Relaxed structures: Sn3C2Ge

Hydrostatic pressure was applied to Sn3C2Ge. The atoms and the lattice relaxed at each pressure.

Sn3C2Ge (P3m1), unstable to distortion according to a learned potential, relaxed in r2SCAN+rVV10:
{"group": "P3m1", "cell": {"a": 3.588, "c": 21.607}, "sites": [["C", "1a", 0, 0, 0.5486], ["C", "1a", 0, 0, 0.9514], ["C", "1b", "1/3", "2/3", 0.6829], ["C", "1c", "2/3", "1/3", 0.8172], ["Ge", "1b", "1/3", "2/3", 0.1322], ["Ge", "1c", "2/3", "1/3", 0.3912], ["Sn", "1a", 0, 0, 0.0526], ["Sn", "1a", 0, 0, 0.6495], ["Sn", "1b", "1/3", "2/3", 0.3081], ["Sn", "1b", "1/3", "2/3", 0.7839], ["Sn", "1c", "2/3", "1/3", 0.5142], ["Sn", "1c", "2/3", "1/3", 0.9183]]}

Sn3C2Ge (P3m1), unstable to distortion according to a learned potential, relaxed in rVV10:
{"group": "P3m1", "cell": {"a": 3.623, "c": 21.967}, "sites": [["C", "1a", 0, 0, 0.5497], ["C", "1a", 0, 0, 0.9536], ["C", "1b", "1/3", "2/3", 0.6844], ["C", "1c", "2/3", "1/3", 0.819], ["Ge", "1b", "1/3", "2/3", 0.1389], ["Ge", "1c", "2/3", "1/3", 0.3879], ["Sn", "1a", 0, 0, 0.055], ["Sn", "1a", 0, 0, 0.6503], ["Sn", "1b", "1/3", "2/3", 0.2919], ["Sn", "1b", "1/3", "2/3", 0.785], ["Sn", "1c", "2/3", "1/3", 0.5144], ["Sn", "1c", "2/3", "1/3", 0.9198]]}

Sn3C2Ge (P3m1), at 2 GPa, relaxed in r2SCAN+rVV10:
{"group": "P3m1", "cell": {"a": 3.559, "c": 21.223}, "sites": [["C", "1a", 0, 0, 0.546], ["C", "1a", 0, 0, 0.9546], ["C", "1b", "1/3", "2/3", 0.6823], ["C", "1c", "2/3", "1/3", 0.8186], ["Ge", "1b", "1/3", "2/3", 0.1386], ["Ge", "1c", "2/3", "1/3", 0.3866], ["Sn", "1a", 0, 0, 0.0572], ["Sn", "1a", 0, 0, 0.6483], ["Sn", "1b", "1/3", "2/3", 0.3015], ["Sn", "1b", "1/3", "2/3", 0.7845], ["Sn", "1c", "2/3", "1/3", 0.5109], ["Sn", "1c", "2/3", "1/3", 0.9209]]}

Sn3C2Ge (P3m1), at 2 GPa, relaxed in rVV10:
{"group": "P3m1", "cell": {"a": 3.581, "c": 21.768}, "sites": [["C", "1a", 0, 0, 0.5488], ["C", "1a", 0, 0, 0.9549], ["C", "1b", "1/3", "2/3", 0.6842], ["C", "1c", "2/3", "1/3", 0.8196], ["Ge", "1b", "1/3", "2/3", 0.1437], ["Ge", "1c", "2/3", "1/3", 0.3865], ["Sn", "1a", 0, 0, 0.0569], ["Sn", "1a", 0, 0, 0.6496], ["Sn", "1b", "1/3", "2/3", 0.287], ["Sn", "1b", "1/3", "2/3", 0.7851], ["Sn", "1c", "2/3", "1/3", 0.513], ["Sn", "1c", "2/3", "1/3", 0.9207]]}

Sn3C2Ge (P3m1), at 4 GPa, relaxed in r2SCAN+rVV10:
{"group": "P3m1", "cell": {"a": 3.515, "c": 21.082}, "sites": [["C", "1a", 0, 0, 0.5455], ["C", "1a", 0, 0, 0.9565], ["C", "1b", "1/3", "2/3", 0.6825], ["C", "1c", "2/3", "1/3", 0.8196], ["Ge", "1b", "1/3", "2/3", 0.1446], ["Ge", "1c", "2/3", "1/3", 0.3842], ["Sn", "1a", 0, 0, 0.0594], ["Sn", "1a", 0, 0, 0.6478], ["Sn", "1b", "1/3", "2/3", 0.2935], ["Sn", "1b", "1/3", "2/3", 0.7848], ["Sn", "1c", "2/3", "1/3", 0.5095], ["Sn", "1c", "2/3", "1/3", 0.922]]}

Sn3C2Ge (P3m1), at 4 GPa, relaxed in rVV10:
{"group": "P3m1", "cell": {"a": 3.547, "c": 21.637}, "sites": [["C", "1a", 0, 0, 0.5484], ["C", "1a", 0, 0, 0.9556], ["C", "1b", "1/3", "2/3", 0.6841], ["C", "1c", "2/3", "1/3", 0.8199], ["Ge", "1b", "1/3", "2/3", 0.146], ["Ge", "1c", "2/3", "1/3", 0.3861], ["Sn", "1a", 0, 0, 0.0577], ["Sn", "1a", 0, 0, 0.6492], ["Sn", "1b", "1/3", "2/3", 0.2847], ["Sn", "1b", "1/3", "2/3", 0.7851], ["Sn", "1c", "2/3", "1/3", 0.5122], ["Sn", "1c", "2/3", "1/3", 0.921]]}

Sn3C2Ge (P3m1), at 6 GPa, relaxed in r2SCAN+rVV10:
{"group": "P3m1", "cell": {"a": 3.485, "c": 20.977}, "sites": [["C", "1a", 0, 0, 0.5449], ["C", "1a", 0, 0, 0.9572], ["C", "1b", "1/3", "2/3", 0.6824], ["C", "1c", "2/3", "1/3", 0.8199], ["Ge", "1b", "1/3", "2/3", 0.1481], ["Ge", "1c", "2/3", "1/3", 0.3833], ["Sn", "1a", 0, 0, 0.0603], ["Sn", "1a", 0, 0, 0.6472], ["Sn", "1b", "1/3", "2/3", 0.2912], ["Sn", "1b", "1/3", "2/3", 0.7847], ["Sn", "1c", "2/3", "1/3", 0.5086], ["Sn", "1c", "2/3", "1/3", 0.9223]]}

Sn3C2Ge (P3m1), at 6 GPa, relaxed in rVV10:
{"group": "P3m1", "cell": {"a": 3.521, "c": 21.488}, "sites": [["C", "1a", 0, 0, 0.5475], ["C", "1a", 0, 0, 0.9562], ["C", "1b", "1/3", "2/3", 0.6837], ["C", "1c", "2/3", "1/3", 0.82], ["Ge", "1b", "1/3", "2/3", 0.1482], ["Ge", "1c", "2/3", "1/3", 0.3853], ["Sn", "1a", 0, 0, 0.0585], ["Sn", "1a", 0, 0, 0.6486], ["Sn", "1b", "1/3", "2/3", 0.2846], ["Sn", "1b", "1/3", "2/3", 0.7849], ["Sn", "1c", "2/3", "1/3", 0.5111], ["Sn", "1c", "2/3", "1/3", 0.9214]]}
